Relaxed structures: Cr2CN

In Cr2CN, the spins of the Cr atoms were started parallel, alternating in sign from one plane of Cr to the next, or absent. Indices refer to the conventional cell of the ordered crystal (R-3m). On the cubic axes of the simpler crystal in which C and N aren't told apart, (0001) is of the type {111} and (11-20) is of the type {110}. The atoms, the lattice and the sizes of the moments relaxed in each state.

Cr2CN (R-3m), spins ferromagnetic, unstable to distortion according to a learned potential, relaxed in PBEsol (GPAW):
{"group": "R-3m", "cell": {"a": 2.862, "c": 14.103}, "sites": [["C", "3b", 0, 0, 0.5], ["Cr", "6c", 0, 0, 0.2472], ["N", "3a", 0, 0, 0]]}

Cr2CN (started in R-3m), spins alternating (0001) planes, relaxed in PBEsol (GPAW):
{"group": "R3m", "cell": {"a": 2.932, "c": 13.595}, "sites": [["C", "3a", 0, 0, 0.5], ["Cr", "3a", 0, 0, 0.2464], ["Cr", "3a", 0, 0, 0.7536], ["N", "3a", 0, 0, 0]]}

Cr2CN (started in R-3m), spins alternating (11-20) planes, relaxed in PBEsol (GPAW):
{"group": "C2/m", "cell": {"a": 4.961, "b": 2.879, "c": 4.975, "beta": 110.3}, "sites": [["C", "2d", 0, 0.5, 0.5], ["Cr", "4i", 0.2392, 0, 0.7434], ["N", "2a", 0, 0, 0]]}

Cr2CN (R-3m), no spin, relaxed in PBEsol (GPAW):
{"group": "R-3m", "cell": {"a": 2.839, "c": 13.986}, "sites": [["C", "3b", 0, 0, 0.5], ["Cr", "6c", 0, 0, 0.2478], ["N", "3a", 0, 0, 0]]}
